Relaxed structures from a DFT study of Ru on Be's site in BeO (P63mc)

They can include metastable forms and reference structures, such as a clean host or a free molecule. Learned potentials proposed many of the starting structures, and made any amorphous part.

A periodic cell (Be51O52Ru, atomic moments summing to 1.8 μB), relaxed in r2SCAN:
104
Lattice="6.7271 6.991 0 -2.6908 9.3213 0 4.0363 2.3303 8.741" pbc="T T T"
Be 1.386 3.965 0.011
Be 5.306 6.141 0.013
Be -1.296 8.47 0.007
Be 3.944 8.538 0.007
Be 0.097 10.849 0.013
Be 2.73 10.881 0.006
Be 5.355 10.973 0.009
Be 1.328 13.168 0.007
Be 4.01 13.237 0.005
O 1.355 3.889 1.658
O 4.031 3.873 1.666
O 0.001 6.208 1.652
O 2.698 6.219 1.66
O 5.367 6.206 1.659
O -1.345 8.535 1.65
O 1.337 8.546 1.652
O 4.026 8.549 1.651
O 0.01 10.872 1.659
O 2.702 10.881 1.661
O 5.381 10.887 1.652
O 4.025 13.212 1.661
O 6.725 8.545 1.773
Be 2.691 3.102 2.197
Be 1.347 5.444 2.186
Be 4.028 5.428 2.199
Be 0.001 7.762 2.188
Be 2.684 7.771 2.188
Be 5.366 7.764 2.197
Be -1.337 10.088 2.197
Be 1.353 10.094 2.187
Be 4.044 10.1 2.187
Be 6.727 10.112 2.198
Be 2.687 12.43 2.198
Be 5.38 12.436 2.188
Be 4.032 14.764 2.185
O 1.344 5.442 3.828
O 0 7.765 3.834
O 2.688 7.772 3.832
O 5.372 7.764 3.845
O 8.078 7.759 3.844
O 1.348 10.093 3.828
O 4.04 10.096 3.833
O 6.724 10.109 3.845
O 5.382 12.43 3.832
O 4.038 14.761 3.827
O 2.697 3.11 3.864
O 4.034 5.423 3.865
O 2.681 12.432 3.864
Be 1.333 3.895 4.366
Be 4.034 3.881 4.395
Be 2.679 6.224 4.362
Be 5.392 6.218 4.365
Be 1.341 8.544 4.369
Be 4.034 8.542 4.373
Be 6.728 8.547 4.365
Be 0 10.859 4.365
Be 2.691 10.859 4.362
Be 5.377 10.879 4.373
Be 4.047 13.213 4.361
Be 6.728 13.207 4.369
Be 5.383 15.53 4.372
O 2.671 6.239 5.994
O 5.409 6.23 5.998
O 4.038 8.535 6.021
O 9.407 8.516 5.997
O 1.335 8.551 6.015
O 6.734 8.554 6.017
O 2.691 10.843 5.994
O 5.368 10.879 6.02
O 8.044 10.892 5.998
O 4.066 13.211 5.993
O 6.736 13.21 6.015
O 5.38 15.523 6.018
O 4.035 3.884 6.185
Be 4.038 5.571 6.536
Be 9.3 10.033 6.537
Be 2.804 12.36 6.535
Be 8.059 7.743 6.558
Be 2.674 7.792 6.559
Be 5.398 7.784 6.56
Be 1.336 10.1 6.551
Be 4.04 10.077 6.561
Be 6.704 10.105 6.559
Be 5.408 12.431 6.56
Be 8.078 12.436 6.55
Be 4.038 14.75 6.552
Be 6.726 14.759 6.555
O 4.039 5.858 8.123
O 9.052 9.888 8.123
O 3.053 12.218 8.121
O 6.714 5.406 8.207
O 8.028 7.684 8.21
O 2.639 7.845 8.208
O 5.428 7.82 8.207
O 4.058 10.031 8.205
O 6.656 10.11 8.206
O 5.474 12.433 8.21
O 8.104 12.432 8.204
O 6.726 14.759 8.211
O 8.052 17.116 8.205
Ru 4.035 3.883 8.473
Be 4.048 8.527 8.738
Be 6.735 8.564 8.74
Be 5.359 10.871 8.738

A periodic cell (Be51O52Ru, charge +2), relaxed in r2SCAN:
104
Lattice="6.7271 6.991 0 -2.6908 9.3213 0 4.0363 2.3303 8.741" pbc="T T T"
Be 1.437 3.98 0.044
Be 5.32 6.083 0.045
Be 0.01 6.207 0.007
Be 2.688 6.224 0.007
Be -1.3 8.412 0.043
Be 1.334 8.534 0.007
Be 3.899 8.57 0.044
Be 0.139 10.886 0.046
Be 2.711 10.883 0.009
Be 5.303 10.984 0.043
Be 1.344 13.182 0.007
Be 4.02 13.213 0.008
O 0.002 6.21 1.649
O -1.343 8.539 1.648
O 1.341 8.542 1.649
O 4.033 8.543 1.649
O 5.383 10.88 1.649
O 1.351 3.883 1.655
O 4.032 3.872 1.662
O 2.694 6.215 1.655
O 5.371 6.209 1.655
O 6.727 8.54 1.743
O 0.006 10.869 1.656
O 2.7 10.874 1.654
O 4.032 13.211 1.654
Be 2.691 3.102 2.199
Be 4.021 5.428 2.192
Be 1.345 5.451 2.196
Be 5.341 7.747 2.229
Be 0.012 7.756 2.201
Be 2.677 7.766 2.198
Be -1.309 10.068 2.228
Be 1.363 10.084 2.195
Be 4.038 10.099 2.203
Be 6.725 10.138 2.224
Be 2.697 12.424 2.185
Be 5.384 12.442 2.197
Be 4.037 14.755 2.199
O 1.344 5.44 3.83
O 0.001 7.765 3.838
O 2.69 7.767 3.833
O 5.378 7.763 3.843
O 8.075 7.76 3.844
O 1.347 10.09 3.829
O 4.039 10.094 3.834
O 6.726 10.101 3.841
O 5.383 12.427 3.832
O 4.04 14.757 3.828
O 2.697 3.107 3.861
O 4.037 5.425 3.857
O 2.685 12.429 3.858
Be 4.038 3.879 4.273
Be 1.329 3.899 4.358
Be 2.674 6.225 4.354
Be 5.401 6.216 4.359
Be 1.343 8.539 4.37
Be 4.031 8.542 4.373
Be 6.728 8.545 4.373
Be 0.005 10.85 4.359
Be 2.691 10.85 4.352
Be 5.375 10.878 4.372
Be 4.056 13.211 4.354
Be 6.726 13.207 4.37
Be 5.386 15.523 4.374
O 2.677 6.23 6
O 5.404 6.225 6.002
O 1.339 8.549 6.023
O 4.039 8.537 6.021
O 6.732 8.549 6.02
O 9.41 8.522 6.002
O 2.692 10.851 5.999
O 5.373 10.876 6.021
O 8.051 10.884 6.001
O 4.06 13.207 6.001
O 6.736 13.206 6.022
O 5.38 15.527 6.024
O 4.036 3.881 6.231
Be 4.039 5.555 6.442
Be 9.313 10.038 6.445
Be 2.794 12.367 6.444
Be 8.058 7.744 6.545
Be 2.68 7.79 6.544
Be 5.393 7.785 6.544
Be 1.341 10.089 6.538
Be 4.046 10.078 6.544
Be 6.703 10.098 6.543
Be 5.41 12.425 6.545
Be 8.07 12.436 6.538
Be 4.048 14.754 6.54
Be 6.728 14.757 6.551
O 4.041 5.697 8.134
O 9.189 9.966 8.14
O 2.913 12.3 8.141
O 6.71 5.409 8.216
O 8.044 7.726 8.209
O 2.671 7.807 8.206
O 5.397 7.787 8.206
O 4.049 10.068 8.203
O 6.694 10.095 8.204
O 5.43 12.423 8.209
O 8.105 12.417 8.213
O 6.727 14.758 8.214
O 8.061 17.121 8.214
Ru 4.032 3.893 8.494

A periodic cell (Be51O52Ru, charge +4, atomic moments summing to 1.9 μB), relaxed in r2SCAN:
104
Lattice="6.7271 6.991 0 -2.6908 9.3213 0 4.0363 2.3303 8.741" pbc="T T T"
Be 0.013 6.2 0.013
Be 2.692 6.239 0.013
Be 1.32 8.536 0.014
Be 2.696 10.89 0.008
Be 1.36 13.192 0.014
Be 4.021 13.199 0.007
Be 1.503 4.01 0.074
Be 5.343 6.024 0.074
Be -1.316 8.341 0.077
Be 3.843 8.618 0.077
Be 0.187 10.933 0.074
Be 5.236 11.006 0.076
O 6.724 8.548 1.587
O 1.352 3.891 1.662
O 4.031 3.879 1.692
O 0.001 6.214 1.653
O 2.689 6.221 1.657
O 5.373 6.207 1.663
O -1.346 8.532 1.659
O 1.341 8.543 1.653
O 4.024 8.55 1.66
O 0.009 10.874 1.663
O 2.7 10.872 1.653
O 5.375 10.886 1.66
O 4.035 13.211 1.653
Be 2.675 3.095 2.199
Be 1.341 5.474 2.207
Be 4.007 5.452 2.183
Be 0.024 7.75 2.216
Be 5.27 7.715 2.24
Be 2.659 7.766 2.213
Be -1.242 10.027 2.237
Be 1.377 10.076 2.206
Be 4.03 10.104 2.226
Be 6.719 10.226 2.239
Be 2.72 12.411 2.169
Be 5.385 12.462 2.211
Be 4.038 14.745 2.22
O 1.34 5.443 3.834
O 0 7.767 3.845
O 2.689 7.769 3.84
O 5.385 7.77 3.823
O 8.07 7.766 3.822
O 1.346 10.091 3.834
O 4.037 10.095 3.844
O 6.724 10.098 3.823
O 5.384 12.429 3.839
O 4.042 14.76 3.837
O 2.69 3.106 3.863
O 4.036 5.439 3.861
O 2.694 12.426 3.859
Be 4.042 3.883 4.014
Be 2.689 10.839 4.349
Be 4.067 13.218 4.348
Be 1.319 3.91 4.353
Be 2.659 6.235 4.351
Be 5.416 6.223 4.353
Be 1.34 8.537 4.38
Be 4.027 8.547 4.382
Be 6.728 8.548 4.373
Be 0.007 10.841 4.352
Be 5.367 10.881 4.381
Be 6.722 13.212 4.38
Be 5.39 15.524 4.382
O 2.676 6.224 6.009
O 5.401 6.222 6.007
O 1.341 8.548 6.031
O 4.039 8.537 6.025
O 6.731 8.55 6.018
O 9.412 8.526 6.006
O 2.685 10.857 6.009
O 5.374 10.877 6.025
O 8.053 10.887 6.004
O 4.05 13.213 6.01
O 6.73 13.208 6.031
O 5.38 15.534 6.028
Be 2.592 3.054 6.331
Be 4.037 5.546 6.334
Be 2.78 12.375 6.33
O 4.031 3.884 6.363
Be 8.053 7.749 6.545
Be 2.683 7.792 6.544
Be 5.39 7.791 6.542
Be 1.34 10.08 6.537
Be 4.048 10.079 6.543
Be 6.7 10.097 6.542
Be 5.406 12.422 6.545
Be 8.057 12.443 6.537
Be 4.056 14.763 6.539
Be 6.727 14.759 6.553
O 6.724 5.424 8.227
O 4.045 5.644 8.198
O 8.054 7.744 8.22
O 2.679 7.792 8.211
O 5.397 7.783 8.208
O 9.233 9.993 8.195
O 4.038 10.076 8.206
O 6.702 10.1 8.206
O 2.864 12.334 8.198
O 5.409 12.425 8.213
O 8.093 12.423 8.219
O 6.724 14.759 8.224
O 8.063 17.107 8.22
Ru 4.036 3.88 8.448

A periodic cell (Be51O52Ru, charge -2, atomic moments summing to 1.8 μB), relaxed in r2SCAN:
104
Lattice="6.7271 6.991 0 -2.6908 9.3213 0 4.0363 2.3303 8.741" pbc="T T T"
Ru 0.013 1.543 0.354
O 1.361 3.905 1.674
O 4.03 3.863 1.651
O 0.004 6.201 1.651
O 2.696 6.216 1.651
O 5.356 6.183 1.674
O -1.325 8.507 1.674
O 1.339 8.534 1.651
O 4.005 8.539 1.671
O 0.037 10.858 1.677
O 2.708 10.87 1.653
O 5.372 10.903 1.674
O 4.027 13.21 1.652
Be 2.683 3.088 2.186
Be 1.353 5.441 2.176
Be 4.026 5.416 2.182
Be 0.005 7.748 2.184
Be 5.341 7.744 2.24
Be 2.681 7.766 2.18
Be -1.31 10.066 2.236
Be 1.364 10.085 2.178
Be 4.053 10.089 2.187
Be 6.726 10.139 2.244
Be 2.69 12.422 2.178
Be 5.377 12.437 2.182
Be 4.033 14.766 2.18
O 6.724 8.544 2.35
O 2.683 3.09 3.839
O 4.02 5.409 3.833
O 1.348 5.452 3.822
O 0.01 7.743 3.842
O 2.673 7.768 3.833
O 1.372 10.078 3.821
O 4.051 10.088 3.84
O 2.692 12.419 3.825
O 5.375 12.445 3.832
O 4.037 14.764 3.825
O 5.279 7.71 3.931
O 8.166 7.697 3.927
O 6.719 10.209 3.933
Be 6.726 8.541 4.228
Be 1.342 3.909 4.386
Be 4.026 3.867 4.37
Be 2.68 6.218 4.353
Be 5.371 6.196 4.383
Be 1.342 8.532 4.373
Be 4.013 8.531 4.407
Be 0.026 10.844 4.383
Be 2.702 10.851 4.351
Be 5.374 10.898 4.407
Be 4.042 13.218 4.351
Be 6.73 13.197 4.373
Be 5.399 15.511 4.401
O 4.04 3.876 6.001
O 2.667 6.228 5.968
O 5.416 6.204 5.991
O 1.339 8.532 6.018
O 4.024 8.537 6.046
O 6.736 8.548 6.004
O 2.688 10.832 5.965
O 5.357 10.883 6.045
O 8.064 10.903 5.994
O 4.062 13.215 5.964
O 6.726 13.2 6.019
O 5.39 15.51 6.039
O 6.748 17.835 5.992
Be 2.665 3.085 6.517
Be 4.04 5.467 6.51
Be 8.071 7.766 6.548
Be 1.347 10.093 6.548
Be 2.725 12.4 6.495
Be 8.081 12.427 6.55
Be 2.687 7.758 6.575
Be 5.403 7.763 6.552
Be 4.024 10.09 6.583
Be 6.728 10.092 6.552
Be 5.376 12.429 6.576
Be 4.037 14.743 6.552
Be 6.728 14.748 6.565
O 4.032 5.751 8.013
O 9.143 9.933 8.021
O 2.972 12.256 7.997
O 6.73 5.415 8.193
O 8.05 7.707 8.206
O 2.654 7.805 8.214
O 5.415 7.792 8.207
O 4.046 10.047 8.218
O 6.684 10.104 8.206
O 5.439 12.431 8.216
O 8.082 12.433 8.191
O 6.73 14.75 8.211
O 8.063 17.083 8.19
Be 5.358 6.185 8.72
Be 4.044 8.524 8.726
Be 6.736 8.549 8.72
Be 9.413 8.569 8.723
Be 2.679 10.903 8.725
Be 5.368 10.867 8.726
Be 8.098 10.859 8.719
Be 3.998 13.18 8.728
Be 6.75 13.194 8.737
Be 9.447 13.185 8.727
Be 5.365 15.513 8.731
Be 8.065 15.55 8.737

A periodic cell (Be51O52Ru, charge -4), relaxed in r2SCAN:
104
Lattice="6.7271 6.991 0 -2.6908 9.3213 0 4.0363 2.3303 8.741" pbc="T T T"
Be 1.317 3.813 0.01
Be 5.402 10.851 0
Be 5.728 6.498 0.127
Be -1.574 8.786 0.101
Be -0.417 10.971 0.125
Ru 0.087 1.424 0.195
O 1.365 3.914 1.706
O 4.032 3.856 1.664
O 5.359 6.146 1.729
O 0.015 6.188 1.666
O 2.702 6.211 1.664
O -1.299 8.438 1.749
O 1.351 8.522 1.666
O 4.001 8.537 1.66
O 0.089 10.873 1.732
O 2.727 10.862 1.661
O 5.383 10.906 1.674
O 4.027 13.195 1.664
Be -1.413 10.126 1.923
Be 5.422 7.781 2.03
Be 2.691 3.081 2.208
Be 1.364 5.445 2.178
Be 4.032 5.412 2.176
Be 0.022 7.741 2.194
Be 2.694 7.76 2.174
O 6.674 8.658 2.232
Be 1.367 10.071 2.17
Be 4.068 10.076 2.181
Be 2.689 12.411 2.172
Be 5.384 12.437 2.176
Be 4.047 14.755 2.214
Be 6.729 10.169 2.268
O 4.02 5.412 3.844
O 1.353 5.458 3.831
O 2.69 7.763 3.837
O 1.367 10.062 3.823
O 4.059 10.082 3.831
O 2.693 12.411 3.825
O 5.385 12.44 3.826
O 4.036 14.752 3.845
O 2.683 3.097 3.855
O 0.021 7.743 3.86
O 5.321 7.725 3.947
O 8.102 7.725 3.944
O 6.721 10.209 3.944
Be 6.725 8.528 4.271
Be 2.696 10.829 4.338
Be 4.055 13.217 4.344
Be 1.34 3.913 4.391
Be 4.025 3.87 4.369
Be 2.69 6.218 4.364
Be 5.38 6.214 4.379
Be 1.35 8.526 4.379
Be 4.046 8.52 4.402
Be -0.013 10.824 4.36
Be 5.374 10.892 4.418
Be 6.731 13.203 4.386
Be 5.393 15.542 4.385
O 2.68 10.807 5.93
O 4.08 13.223 5.93
O 4.037 3.873 5.988
O 2.671 6.223 5.979
O 5.413 6.195 6.004
O 1.341 8.52 6.019
O 4.022 8.528 6.047
O 6.725 8.555 6.026
O 5.348 10.878 6.037
O 8.053 10.911 5.988
O 6.73 13.2 6.018
O 5.392 15.503 6.032
O 6.75 17.823 5.978
Be 2.751 12.381 6.425
Be 2.645 3.062 6.502
Be 4.043 5.464 6.541
Be 2.689 7.76 6.589
Be 5.4 7.76 6.58
Be 8.068 7.762 6.598
Be 1.343 10.086 6.555
Be 4.015 10.092 6.627
Be 6.717 10.089 6.579
Be 5.368 12.418 6.623
Be 8.076 12.428 6.559
Be 4.046 14.733 6.562
Be 6.721 14.745 6.572
O 3.08 12.207 7.865
O 4.015 5.782 8.044
O 9.05 9.904 7.973
O 6.725 5.414 8.188
O 7.975 7.655 8.184
O 2.646 7.805 8.222
O 5.403 7.777 8.223
O 4.095 10.014 8.213
O 6.676 10.085 8.214
O 5.52 12.375 8.196
O 8.098 12.437 8.189
O 6.726 14.738 8.215
O 8.069 17.038 8.17
Be 4.049 8.539 8.727
Be 6.754 8.523 8.706
Be 5.356 10.869 8.712
Be 8.098 10.857 8.714
Be 6.734 13.173 8.73
Be 5.355 15.516 8.723
Be 8.058 15.553 8.737

A periodic cell (Be51O52Ru, charge -3, atomic moments summing to 0.9 μB), relaxed in r2SCAN:
104
Lattice="6.7271 6.991 0 -2.6908 9.3213 0 4.0363 2.3303 8.741" pbc="T T T"
Ru 0.213 1.408 0.041
Be 1.318 3.794 0.009
Be -1.451 8.649 0.033
Be 5.768 6.515 0.115
Be -0.258 10.956 0.083
O 1.358 3.887 1.697
O 4.041 3.873 1.662
O 0.013 6.182 1.665
O 2.703 6.209 1.661
O 5.388 6.206 1.718
O -1.297 8.449 1.729
O 1.35 8.526 1.665
O 4.02 8.535 1.654
O 0.089 10.881 1.726
O 2.724 10.867 1.667
O 5.384 10.889 1.656
O 4.027 13.2 1.663
Be -1.397 10.115 1.948
O 6.632 8.607 2.078
Be 2.699 3.09 2.21
Be 1.361 5.428 2.177
Be 4.049 5.427 2.162
Be 0.021 7.738 2.199
Be 2.69 7.758 2.173
Be 1.366 10.078 2.182
Be 4.061 10.083 2.178
Be 2.688 12.42 2.18
Be 5.385 12.428 2.177
Be 4.055 14.761 2.21
Be 5.357 7.762 2.261
Be 6.725 10.128 2.256
O 1.349 5.445 3.832
O 4.03 5.418 3.843
O 2.69 7.764 3.835
O 1.357 10.069 3.83
O 4.052 10.081 3.83
O 2.69 12.416 3.835
O 5.384 12.426 3.825
O 4.037 14.757 3.842
O 2.687 3.104 3.861
O 0.016 7.744 3.855
O 5.326 7.736 3.924
O 8.088 7.745 3.906
O 6.719 10.158 3.919
Be 6.739 8.534 4.349
Be 2.69 10.837 4.342
Be 4.055 13.216 4.345
Be 1.337 3.899 4.389
Be 4.026 3.873 4.387
Be 2.686 6.213 4.361
Be 5.379 6.2 4.391
Be 1.344 8.528 4.375
Be 4.027 8.531 4.411
Be -0.017 10.84 4.366
Be 5.373 10.882 4.409
Be 6.729 13.198 4.383
Be 5.392 15.55 4.375
O 2.676 10.811 5.938
O 4.08 13.227 5.936
O 4.036 3.876 6.027
O 2.663 6.224 5.98
O 5.405 6.205 6.008
O 1.336 8.523 6.01
O 4.02 8.529 6.045
O 9.423 8.517 5.996
O 6.717 8.552 6.025
O 5.345 10.877 6.037
O 8.04 10.902 5.997
O 6.728 13.199 6.019
O 5.393 15.516 6.019
Be 2.765 12.378 6.438
Be 1.331 10.085 6.547
Be 4.031 5.481 6.555
Be 2.677 7.764 6.578
Be 5.391 7.757 6.593
Be 8.068 7.76 6.606
Be 4.009 10.088 6.613
Be 6.702 10.092 6.575
Be 9.353 10.059 6.552
Be 5.373 12.427 6.616
Be 8.07 12.426 6.561
Be 4.051 14.746 6.554
Be 6.718 14.749 6.564
O 3.151 12.174 7.888
O 3.986 5.795 8.07
O 9.032 9.942 8.05
O 6.748 5.429 8.176
O 7.972 7.669 8.181
O 2.634 7.813 8.215
O 5.395 7.782 8.222
O 4.054 10.012 8.227
O 6.642 10.088 8.21
O 5.511 12.396 8.21
O 8.092 12.431 8.204
O 6.726 14.742 8.21
O 8.069 17.027 8.161
Be 4.047 8.524 8.735
Be 6.747 8.516 8.71
Be 8 10.845 8.714
Be 5.339 10.875 8.724
Be 6.736 13.188 8.739
Be 9.408 13.249 8.725
Be 5.365 15.536 8.718
Be 8.044 15.552 8.736

A periodic cell (Be51O52Ru, charge -1, atomic moments summing to 2.7 μB), relaxed in r2SCAN:
104
Lattice="6.7271 6.991 0 -2.6908 9.3213 0 4.0363 2.3303 8.741" pbc="T T T"
Ru 0.005 1.553 0.033
O -0.001 6.209 1.647
O 2.696 6.22 1.65
O 1.338 8.545 1.647
O 1.346 3.888 1.655
O 4.03 3.871 1.654
O 5.368 6.213 1.656
O -1.342 8.542 1.65
O 4.031 8.545 1.652
O 0.005 10.866 1.656
O 2.704 10.878 1.653
O 5.385 10.887 1.653
O 4.027 13.215 1.652
O 6.724 8.546 2.093
Be 2.682 3.097 2.185
Be 1.347 5.44 2.175
Be 4.031 5.43 2.184
Be -0.002 7.764 2.179
Be 2.687 7.773 2.178
Be 5.365 7.763 2.249
Be -1.336 10.088 2.248
Be 1.352 10.095 2.176
Be 4.051 10.095 2.181
Be 6.725 10.115 2.249
Be 2.688 12.429 2.185
Be 5.379 12.435 2.18
Be 4.032 14.773 2.176
O 2.686 3.102 3.84
O 1.345 5.447 3.817
O 4.03 5.425 3.837
O 0.001 7.759 3.831
O 2.682 7.775 3.826
O 1.355 10.091 3.818
O 4.046 10.094 3.832
O 2.688 12.428 3.835
O 5.379 12.436 3.827
O 4.038 14.767 3.82
O 5.33 7.744 3.903
O 8.116 7.734 3.902
O 6.721 10.155 3.904
Be 6.727 8.547 4.343
Be 1.34 3.904 4.378
Be 4.03 3.878 4.384
Be 2.682 6.223 4.351
Be 5.381 6.208 4.377
Be 1.341 8.543 4.364
Be 4.023 8.541 4.392
Be 0.012 10.859 4.377
Be 2.695 10.861 4.351
Be 5.374 10.89 4.392
Be 4.042 13.217 4.351
Be 6.729 13.204 4.364
Be 5.388 15.524 4.389
O 4.037 3.883 6.045
O 2.669 6.236 5.975
O 5.413 6.218 5.995
O 1.336 8.545 6.011
O 4.029 8.54 6.033
O 9.424 8.52 5.994
O 6.734 8.554 6.018
O 2.688 10.841 5.975
O 5.361 10.885 6.032
O 8.055 10.902 5.996
O 4.063 13.216 5.973
O 6.731 13.208 6.011
O 5.384 15.518 6.028
Be 2.633 3.075 6.533
Be 4.037 5.506 6.526
Be 1.342 10.102 6.544
Be 2.751 12.391 6.518
Be 8.081 12.435 6.544
Be 4.035 14.747 6.549
Be 2.679 7.777 6.561
Be 5.395 7.773 6.556
Be 8.068 7.757 6.553
Be 4.03 10.088 6.568
Be 6.718 10.106 6.556
Be 5.391 12.434 6.561
Be 6.727 14.756 6.556
O 4.033 5.841 8.06
O 9.068 9.898 8.066
O 3.041 12.224 8.052
O 6.719 5.41 8.198
O 8.034 7.689 8.206
O 2.639 7.838 8.207
O 5.426 7.816 8.206
O 4.055 10.034 8.209
O 6.66 10.112 8.204
O 5.468 12.437 8.209
O 8.096 12.437 8.194
O 6.728 14.758 8.208
O 8.056 17.107 8.195
Be 5.389 6.264 8.721
Be 4.046 8.527 8.728
Be 9.359 8.512 8.724
Be 6.735 8.562 8.727
Be 2.729 10.842 8.72
Be 5.362 10.873 8.728
Be 8.021 10.859 8.72
Be 4.09 13.171 8.725
Be 6.765 13.207 8.739
Be 9.416 13.271 8.724
Be 5.361 15.502 8.737
Be 8.051 15.568 8.738

A periodic cell (Be51O52Ru, charge +1, atomic moments summing to 0.9 μB), relaxed in r2SCAN:
104
Lattice="6.7271 6.991 0 -2.6908 9.3213 0 4.0363 2.3303 8.741" pbc="T T T"
Be 1.435 3.994 0.029
Be 5.31 6.081 0.032
Be 0.015 6.226 0.001
Be 2.699 6.228 0.005
Be -1.326 8.47 0.023
Be 1.322 8.543 0.005
Be 3.918 8.516 0.025
Be 0.086 10.878 0.027
Be 2.722 10.871 0.011
Be 5.367 11 0.025
Be 1.342 13.16 0.01
Be 4.021 13.22 0.008
O -1.35 8.541 1.649
O 4.031 8.541 1.647
O 5.391 10.888 1.648
O 1.361 3.893 1.661
O 4.037 3.869 1.667
O 0.003 6.217 1.651
O 2.701 6.217 1.66
O 5.37 6.199 1.662
O 1.34 8.544 1.652
O 6.713 8.551 1.742
O 0.005 10.873 1.658
O 2.705 10.873 1.654
O 4.031 13.206 1.659
Be 2.694 3.103 2.201
Be 4.028 5.425 2.201
Be 1.349 5.451 2.193
Be 0.003 7.765 2.193
Be 2.682 7.767 2.195
Be 5.358 7.752 2.211
Be -1.334 10.085 2.2
Be 1.356 10.09 2.189
Be 4.045 10.098 2.19
Be 6.732 10.126 2.209
Be 2.694 12.425 2.196
Be 5.386 12.443 2.195
Be 4.035 14.755 2.194
O 1.346 5.443 3.833
O 0.002 7.765 3.836
O 2.692 7.771 3.834
O 5.376 7.766 3.841
O 8.073 7.76 3.834
O 1.349 10.092 3.826
O 4.04 10.098 3.831
O 6.726 10.106 3.841
O 5.384 12.431 3.836
O 4.041 14.757 3.83
O 2.696 3.107 3.864
O 4.035 5.424 3.865
O 2.68 12.432 3.866
Be 1.333 3.895 4.362
Be 4.029 3.883 4.35
Be 2.68 6.226 4.36
Be 5.4 6.22 4.359
Be 1.343 8.543 4.368
Be 4.035 8.546 4.372
Be 6.729 8.546 4.367
Be 0.001 10.851 4.355
Be 2.69 10.859 4.36
Be 5.377 10.879 4.371
Be 4.048 13.211 4.362
Be 6.729 13.207 4.372
Be 5.385 15.527 4.371
O 2.683 6.24 6.002
O 5.418 6.236 5.992
O 1.341 8.548 6.017
O 4.041 8.544 6.021
O 9.408 8.503 5.988
O 6.739 8.553 6.016
O 2.686 10.858 6.005
O 5.369 10.879 6.019
O 8.048 10.882 6.001
O 4.053 13.206 6.006
O 6.742 13.201 6.027
O 5.385 15.516 6.018
O 4.015 3.893 6.209
Be 4.056 5.583 6.493
Be 2.681 7.797 6.55
Be 9.294 10.009 6.49
Be 1.337 10.09 6.546
Be 6.7 10.101 6.548
Be 2.772 12.38 6.503
Be 8.088 12.428 6.543
Be 4.046 14.754 6.549
Be 8.058 7.732 6.552
Be 5.401 7.794 6.553
Be 4.038 10.088 6.552
Be 5.404 12.427 6.553
Be 6.733 14.752 6.554
O 4.104 5.824 8.127
O 9.096 9.845 8.123
O 6.721 5.414 8.211
O 8.029 7.679 8.21
O 2.666 7.834 8.205
O 5.421 7.834 8.206
O 4.037 10.084 8.204
O 6.668 10.106 8.203
O 2.895 12.315 8.156
O 5.433 12.428 8.211
O 8.151 12.396 8.213
O 6.738 14.742 8.213
O 8.054 17.102 8.209
Ru 3.939 3.936 8.465

A periodic cell (Be51O52Ru, charge +3, atomic moments summing to 0.9 μB), relaxed in r2SCAN:
104
Lattice="6.7271 6.991 0 -2.6908 9.3213 0 4.0363 2.3303 8.741" pbc="T T T"
Be 0.012 6.207 0.012
Be 2.687 6.229 0.011
Be 1.321 8.538 0.013
Be 2.699 10.891 0.01
Be 1.353 13.182 0.008
Be 4.025 13.204 0.008
Be 1.474 3.99 0.065
Be 5.332 6.026 0.071
Be -1.308 8.387 0.06
Be 3.844 8.603 0.071
Be 0.154 10.913 0.062
Be 5.275 11.001 0.061
O 1.352 3.888 1.662
O 4.033 3.877 1.674
O 0.001 6.215 1.652
O 2.692 6.22 1.655
O 5.374 6.206 1.661
O -1.344 8.54 1.651
O 1.34 8.546 1.653
O 4.026 8.548 1.657
O 6.731 8.549 1.675
O 0.008 10.872 1.661
O 2.702 10.876 1.652
O 5.381 10.885 1.652
O 4.036 13.212 1.651
Be 2.683 3.098 2.191
Be 4.013 5.442 2.183
Be 1.342 5.462 2.2
Be 5.305 7.732 2.239
Be 0.015 7.757 2.209
Be 2.664 7.766 2.208
Be -1.293 10.057 2.224
Be 1.367 10.085 2.201
Be 4.034 10.106 2.215
Be 6.719 10.168 2.228
Be 2.712 12.419 2.171
Be 5.387 12.452 2.205
Be 4.043 14.749 2.211
O 1.341 5.444 3.832
O 0.002 7.769 3.841
O 2.69 7.768 3.838
O 5.38 7.768 3.834
O 8.072 7.765 3.834
O 1.347 10.092 3.832
O 4.036 10.099 3.838
O 6.724 10.101 3.834
O 5.386 12.429 3.836
O 4.042 14.757 3.834
O 2.696 3.111 3.861
O 4.035 5.434 3.854
O 2.691 12.429 3.852
Be 4.045 3.885 4.1
Be 1.32 3.909 4.348
Be 0.006 10.843 4.347
Be 2.666 6.231 4.356
Be 5.41 6.219 4.356
Be 1.344 8.54 4.376
Be 4.028 8.55 4.377
Be 6.728 8.547 4.372
Be 2.69 10.85 4.355
Be 5.371 10.882 4.376
Be 4.062 13.214 4.355
Be 6.724 13.214 4.376
Be 5.388 15.526 4.376
O 2.683 6.229 6.008
O 5.402 6.226 6.002
O 4.042 8.54 6.022
O 9.409 8.526 6.003
O 1.342 8.553 6.029
O 6.732 8.551 6.016
O 2.69 10.86 6.007
O 5.377 10.876 6.023
O 8.052 10.885 6.003
O 4.055 13.21 6.005
O 6.736 13.207 6.03
O 5.381 15.533 6.025
Be 2.591 3.053 6.346
O 4.025 3.884 6.325
Be 4.042 5.56 6.413
Be 2.796 12.37 6.428
Be 8.052 7.746 6.545
Be 2.684 7.796 6.542
Be 5.394 7.79 6.545
Be 1.343 10.088 6.536
Be 4.048 10.081 6.543
Be 6.7 10.095 6.546
Be 5.408 12.426 6.544
Be 8.068 12.441 6.535
Be 4.053 14.761 6.538
Be 6.729 14.761 6.548
O 6.724 5.422 8.22
O 4.065 5.658 8.167
O 8.048 7.732 8.214
O 2.679 7.8 8.207
O 5.396 7.783 8.209
O 9.193 9.962 8.195
O 4.04 10.078 8.205
O 6.691 10.1 8.208
O 2.883 12.34 8.164
O 5.416 12.425 8.211
O 8.108 12.415 8.216
O 6.731 14.759 8.215
O 8.062 17.117 8.217
Ru 3.971 3.857 8.463
